Relaxed structures: CoAuCuSn3

Films of CoAuCuSn3 with (10-10) faces were cut to different thicknesses. Each has the bulk's composition, and bare surfaces. The in-plane lattice was held at the bulk's, and all atoms relaxed.

The (10-10) surface of CoAuCuSn3 (P-3m1), 3.5 Å film, relaxed in r2SCAN:
12
Lattice="4.0879 0 0 0 15.8511 0 0 0 15.3472" pbc="T T F"
Sn 0 9.278 6.409
Sn 0 14.385 6.525
Sn 0 3.93 7.24
Co 2.044 13.196 7.418
Cu 2.044 10.557 7.505
Au 2.044 0 7.674
Au 2.044 7.926 7.674
Cu 2.044 5.294 7.843
Co 2.044 2.655 7.929
Sn 0 11.921 8.108
Sn 0 1.466 8.822
Sn 0 6.573 8.938

The (10-10) surface of CoAuCuSn3 (P-3m1), 3.5 Å film, relaxed in PBEsol:
12
Lattice="4.0664 0 0 0 15.7406 0 0 0 15.3472" pbc="T T F"
Sn 0 9.262 6.477
Sn 0 14.27 6.574
Sn 0 3.883 7.089
Co 2.033 13.088 7.497
Cu 2.033 10.503 7.588
Au 2.033 0 7.674
Au 2.033 7.87 7.674
Cu 2.033 5.237 7.76
Co 2.033 2.653 7.851
Sn 0 11.858 8.258
Sn 0 1.471 8.773
Sn 0 6.479 8.87

The (10-10) surface of CoAuCuSn3 (P-3m1), 3.5 Å film, relaxed in r2SCAN+rVV10:
12
Lattice="4.0694 0 0 0 15.7739 0 0 0 15.3472" pbc="T T F"
Sn 0 9.252 6.426
Sn 0 14.309 6.511
Sn 0 3.897 7.183
Cu 2.035 10.513 7.541
Co 2.035 13.137 7.46
Au 2.035 0 7.674
Au 2.035 7.887 7.674
Cu 2.035 5.261 7.806
Co 2.035 2.636 7.888
Sn 0 11.877 8.164
Sn 0 1.465 8.836
Sn 0 6.522 8.921

The (10-10) surface of CoAuCuSn3 (P-3m1), 7.0 Å film, relaxed in r2SCAN:
24
Lattice="4.0879 0 0 0 15.8511 0 0 0 18.868" pbc="T T F"
Sn 0 9.747 6.6
Sn 0 3.939 6.67
Sn 0 14.238 6.712
Cu 2.044 5.325 7.544
Co 2.044 2.836 7.626
Au 2.044 0.069 7.723
Au 2.044 8.111 7.67
Cu 2.044 10.753 7.918
Co 2.044 13.292 7.875
Sn 0 6.557 8.604
Sn 0 1.607 8.661
Sn 0 12.04 8.884
Sn 2.044 3.811 9.984
Sn 2.044 14.245 10.207
Sn 2.044 9.295 10.264
Cu 0 5.098 10.95
Co 0 2.559 10.993
Au 0 15.782 11.145
Au 0 7.74 11.198
Co 0 13.016 11.242
Cu 0 10.526 11.324
Sn 2.044 1.613 12.156
Sn 2.044 11.913 12.198
Sn 2.044 6.104 12.268

The (10-10) surface of CoAuCuSn3 (P-3m1), 7.0 Å film, relaxed in PBEsol:
24
Lattice="4.0664 0 0 0 15.7406 0 0 0 18.868" pbc="T T F"
Sn 0 9.649 6.58
Sn 0 3.905 6.712
Sn 0 14.13 6.779
Co 2.033 2.784 7.64
Cu 2.033 5.289 7.552
Au 2.033 8.018 7.638
Au 2.033 0.062 7.719
Cu 2.033 10.666 7.861
Co 2.033 13.155 7.863
Sn 0 1.582 8.703
Sn 0 6.513 8.676
Sn 0 11.896 8.918
Sn 2.033 3.845 9.95
Sn 2.033 9.228 10.192
Sn 2.033 14.159 10.165
Co 0 2.586 11.005
Cu 0 5.074 11.007
Au 0 15.678 11.149
Au 0 7.723 11.23
Co 0 12.956 11.228
Cu 0 10.452 11.316
Sn 2.033 1.611 12.089
Sn 2.033 11.835 12.156
Sn 2.033 6.092 12.288

The (10-10) surface of CoAuCuSn3 (P-3m1), 7.0 Å film, relaxed in r2SCAN+rVV10:
24
Lattice="4.0694 0 0 0 15.7739 0 0 0 18.868" pbc="T T F"
Sn 0 9.693 6.586
Sn 0 3.914 6.66
Sn 0 14.158 6.726
Cu 2.035 5.298 7.546
Co 2.035 2.812 7.629
Au 2.035 0.063 7.735
Au 2.035 8.059 7.67
Cu 2.035 10.692 7.905
Co 2.035 13.208 7.872
Sn 0 6.517 8.629
Sn 0 1.6 8.676
Sn 0 11.96 8.9
Sn 2.035 3.814 9.968
Sn 2.035 9.257 10.239
Sn 2.035 14.173 10.192
Co 0 2.566 10.996
Cu 0 5.082 10.963
Au 0 15.711 11.133
Au 0 7.715 11.198
Co 0 12.961 11.239
Cu 0 10.476 11.322
Sn 2.035 1.615 12.142
Sn 2.035 11.86 12.208
Sn 2.035 6.081 12.282

The (10-10) surface of CoAuCuSn3 (P-3m1), 10.6 Å film, relaxed in r2SCAN:
36
Lattice="4.0879 0 0 0 15.8511 0 0 0 22.3889" pbc="T T F"
Sn 0 9.678 6.51
Sn 0 3.834 6.607
Sn 0 14.246 6.702
Cu 2.044 5.255 7.601
Au 2.044 8.028 7.613
Au 2.044 0.069 7.701
Co 2.044 2.745 7.655
Cu 2.044 10.735 7.779
Co 2.044 13.207 7.756
Sn 0 6.516 8.663
Sn 0 1.596 8.8
Sn 0 11.974 8.898
Sn 2.044 3.83 9.951
Sn 2.044 9.422 10.078
Sn 2.044 14.23 10.054
Cu 0 5.181 11.049
Au 0 0 11.194
Co 0 2.679 11.151
Au 0 7.926 11.194
Co 0 13.172 11.238
Cu 0 10.67 11.34
Sn 2.044 1.621 12.335
Sn 2.044 6.429 12.311
Sn 2.044 12.021 12.438
Sn 0 3.877 13.491
Sn 0 14.255 13.589
Sn 0 9.335 13.726
Co 2.044 2.644 14.633
Cu 2.044 5.116 14.61
Co 2.044 13.106 14.734
Au 2.044 15.782 14.687
Au 2.044 7.823 14.775
Cu 2.044 10.596 14.788
Sn 0 1.605 15.687
Sn 0 12.017 15.782
Sn 0 6.173 15.879

The (10-10) surface of CoAuCuSn3 (P-3m1), 10.6 Å film, relaxed in PBEsol:
36
Lattice="4.0664 0 0 0 15.7406 0 0 0 22.3889" pbc="T T F"
Sn 0 9.568 6.526
Sn 0 3.796 6.665
Sn 0 14.141 6.729
Cu 2.033 5.216 7.614
Au 2.033 7.943 7.611
Au 2.033 0.062 7.688
Co 2.033 2.706 7.683
Cu 2.033 10.652 7.758
Co 2.033 13.096 7.762
Sn 0 6.461 8.704
Sn 0 1.555 8.829
Sn 0 11.876 8.912
Sn 2.033 3.813 9.966
Sn 2.033 14.15 10.045
Sn 2.033 9.35 10.051
Cu 0 5.152 11.072
Au 0 0 11.194
Co 0 2.662 11.16
Au 0 7.87 11.194
Co 0 13.079 11.229
Cu 0 10.588 11.317
Sn 2.033 1.59 12.344
Sn 2.033 6.391 12.337
Sn 2.033 11.928 12.423
Sn 0 3.865 13.477
Sn 0 14.186 13.56
Sn 0 9.28 13.685
Co 2.033 2.645 14.627
Cu 2.033 5.089 14.631
Co 2.033 13.035 14.706
Au 2.033 15.679 14.701
Au 2.033 7.797 14.778
Cu 2.033 10.525 14.775
Sn 0 1.6 15.66
Sn 0 11.944 15.724
Sn 0 6.173 15.863

The (10-10) surface of CoAuCuSn3 (P-3m1), 10.6 Å film, relaxed in r2SCAN+rVV10:
36
Lattice="4.0694 0 0 0 15.7739 0 0 0 22.3889" pbc="T T F"
Sn 0 9.624 6.514
Sn 0 3.813 6.617
Sn 0 14.175 6.705
Cu 2.035 5.23 7.61
Au 2.035 7.982 7.627
Au 2.035 0.065 7.715
Co 2.035 2.726 7.668
Cu 2.035 10.677 7.781
Co 2.035 13.134 7.762
Sn 0 6.476 8.684
Sn 0 1.583 8.816
Sn 0 11.911 8.908
Sn 2.035 3.819 9.956
Sn 2.035 9.377 10.073
Sn 2.035 14.166 10.054
Cu 0 5.16 11.059
Au 0 0 11.194
Co 0 2.669 11.153
Au 0 7.887 11.194
Co 0 13.105 11.236
Cu 0 10.614 11.33
Sn 2.035 1.608 12.335
Sn 2.035 6.397 12.316
Sn 2.035 11.955 12.433
Sn 0 3.863 13.481
Sn 0 14.191 13.573
Sn 0 9.297 13.705
Co 2.035 2.639 14.626
Cu 2.035 5.097 14.608
Co 2.035 13.048 14.721
Au 2.035 15.709 14.674
Au 2.035 7.791 14.762
Cu 2.035 10.544 14.779
Sn 0 1.599 15.684
Sn 0 11.961 15.772
Sn 0 6.15 15.874
